Relaxed structures: SrCa

In SrCa, a fraction x of the Sr atoms was replaced by La. Every composition used one cell of 8 atoms with 4 of these sites, and the atoms and the lattice relaxed.

SrCa2La (P4/mmm), relaxed in PBEsol:
{"group": "P4/mmm", "cell": {"a": 6.198, "c": 4.257}, "sites": [["Ca", "2e", 0, 0.5, 0.5], ["La", "1a", 0, 0, 0], ["Sr", "1c", 0.5, 0.5, 0]]}

CaLa (Pm-3m), relaxed in PBEsol:
{"group": "Pm-3m", "cell": {"a": 4.218}, "sites": [["Ca", "1b", 0.5, 0.5, 0.5], ["La", "1a", 0, 0, 0]]}
